Cubic Au4In5Ga3 from first principles

Au4In5Ga3 was built from PtIn2 (Fm-3m) by replacing 37.5% of the In by Ga in an ordered pattern, then replacing Pt by Au.

r2SCAN: meta-GGA DFT (our DFT code), gave the structure
MACE-MPA-0: machine-learned potential, relaxed for itself

Computing times, on virtual CPUs of a shared Intel Xeon (Granite Rapids) server
Method | k-points | One run
r2SCAN (our DFT code) | 5×5×5 | 2.1 min on 1 CPU
r2SCAN (GPAW) | 5×5×5 | not given
r2SCAN (our DFT code, second run) | 5×5×5 | 37 s on 1 CPU
MACE-MPA-0 | n/a | under 1 s on 1 CPU
One run is the wall time to compute the 12-atom cell from scratch, at fixed geometry with those k-points, plus any analysis of its bands, orbitals and charges, which differs between methods.

The density of states is a broadened average over interpolated bands, and can be 20% or more from the value at the Fermi level itself.

The crystal is cubic (P-43m). Its primitive cell in extended XYZ format, in Å:
12
Lattice="0 -6.4253 0 -6.4253 0 0 0 0 -6.4253" pbc="T T T"
Ga -4.819 -4.819 -4.819
Ga -1.606 -4.819 -1.606
Ga -4.819 -1.606 -1.606
In -1.606 -1.606 -4.819
In -1.606 -1.606 -1.606
In -4.819 -1.606 -4.819
In -1.606 -4.819 -4.819
In -4.819 -4.819 -1.606
Au -6.394 -6.394 -0.031
Au -3.244 -6.394 -3.181
Au -6.394 -3.244 -3.181
Au -3.244 -3.244 -0.031

Property | r2SCAN | MACE-MPA-0
Formation energy (eV/atom) | −0.245 | −0.220
Volume per atom (Å³) | 22.11 | 23.22
Bulk modulus (GPa) | n/a | 57
Density of states within 0.4 eV of E_F (states/eV per atom) | 0.32 | n/a

It has no band gap in r2SCAN.

At 0 K, MACE-MPA-0 finds no imaginary vibration at the zone centre.